Relaxed structures: BaCaRh4In2

Biaxial strain was applied to BaCaRh4In2 in the (001) plane. Positive strain is tensile. Indices refer to the conventional cell of the ordered crystal (P2/m). The atoms and the rest of the lattice relaxed, so that the only stress is the imposed one.

BaCaRh4In2 (P2/m), +1.2% biaxial strain in the (001) plane, relaxed in r2SCAN (VASP):
{"group": "P2/m", "cell": {"a": 6.019, "b": 4.673, "c": 7.385, "beta": 107.71}, "sites": [["Ba", "1h", 0.5, 0.5, 0.5], ["Ca", "1a", 0, 0, 0], ["In", "1c", 0, 0, 0.5], ["In", "1e", 0.5, 0.5, 0], ["Rh", "2m", 0.3468, 0, 0.8285], ["Rh", "2n", 0.1286, 0.5, 0.6881]]}

BaCaRh4In2 (P2/m), +1.2% biaxial strain in the (001) plane, relaxed in PBEsol (VASP):
{"group": "P2/m", "cell": {"a": 5.922, "b": 4.642, "c": 7.307, "beta": 107.24}, "sites": [["Ba", "1h", 0.5, 0.5, 0.5], ["Ca", "1a", 0, 0, 0], ["In", "1c", 0, 0, 0.5], ["In", "1e", 0.5, 0.5, 0], ["Rh", "2m", 0.3507, 0, 0.8264], ["Rh", "2n", 0.1282, 0.5, 0.6882]]}

BaCaRh4In2 (P2/m), +2.4% biaxial strain in the (001) plane, relaxed in r2SCAN (VASP):
{"group": "P2/m", "cell": {"a": 6.09, "b": 4.728, "c": 7.32, "beta": 108.0}, "sites": [["Ba", "1h", 0.5, 0.5, 0.5], ["Ca", "1a", 0, 0, 0], ["In", "1c", 0, 0, 0.5], ["In", "1e", 0.5, 0.5, 0], ["Rh", "2m", 0.3451, 0, 0.8298], ["Rh", "2n", 0.1301, 0.5, 0.6868]]}

BaCaRh4In2 (P2/m), +2.4% biaxial strain in the (001) plane, relaxed in PBEsol (VASP):
{"group": "P2/m", "cell": {"a": 5.993, "b": 4.697, "c": 7.245, "beta": 107.52}, "sites": [["Ba", "1h", 0.5, 0.5, 0.5], ["Ca", "1a", 0, 0, 0], ["In", "1c", 0, 0, 0.5], ["In", "1e", 0.5, 0.5, 0], ["Rh", "2m", 0.3489, 0, 0.8277], ["Rh", "2n", 0.1298, 0.5, 0.6869]]}

BaCaRh4In2 (P2/m), +3.6% biaxial strain in the (001) plane, relaxed in r2SCAN (VASP):
{"group": "P2/m", "cell": {"a": 6.162, "b": 4.783, "c": 7.257, "beta": 108.29}, "sites": [["Ba", "1h", 0.5, 0.5, 0.5], ["Ca", "1a", 0, 0, 0], ["In", "1c", 0, 0, 0.5], ["In", "1e", 0.5, 0.5, 0], ["Rh", "2m", 0.3434, 0, 0.8311], ["Rh", "2n", 0.1312, 0.5, 0.6857]]}

BaCaRh4In2 (P2/m), +3.6% biaxial strain in the (001) plane, relaxed in PBEsol (VASP):
{"group": "P2/m", "cell": {"a": 6.063, "b": 4.752, "c": 7.187, "beta": 107.81}, "sites": [["Ba", "1h", 0.5, 0.5, 0.5], ["Ca", "1a", 0, 0, 0], ["In", "1c", 0, 0, 0.5], ["In", "1e", 0.5, 0.5, 0], ["Rh", "2m", 0.3471, 0, 0.8289], ["Rh", "2n", 0.1311, 0.5, 0.6858]]}

BaCaRh4In2 (P2/m), +3.6% biaxial strain in the (001) plane, other dimensions held, relaxed in r2SCAN (VASP):
{"group": "P2/m", "cell": {"a": 6.162, "b": 4.783, "c": 7.481, "beta": 108.03}, "sites": [["Ba", "1h", 0.5, 0.5, 0.5], ["Ca", "1a", 0, 0, 0], ["In", "1c", 0, 0, 0.5], ["In", "1e", 0.5, 0.5, 0], ["Rh", "2m", 0.3425, 0, 0.8316], ["Rh", "2n", 0.1353, 0.5, 0.6839]]}

BaCaRh4In2 (P2/m), +3.6% biaxial strain in the (001) plane, other dimensions held, relaxed in PBEsol (VASP):
{"group": "P2/m", "cell": {"a": 6.063, "b": 4.752, "c": 7.398, "beta": 107.58}, "sites": [["Ba", "1h", 0.5, 0.5, 0.5], ["Ca", "1a", 0, 0, 0], ["In", "1c", 0, 0, 0.5], ["In", "1e", 0.5, 0.5, 0], ["Rh", "2m", 0.3457, 0, 0.8299], ["Rh", "2n", 0.1353, 0.5, 0.6839]]}
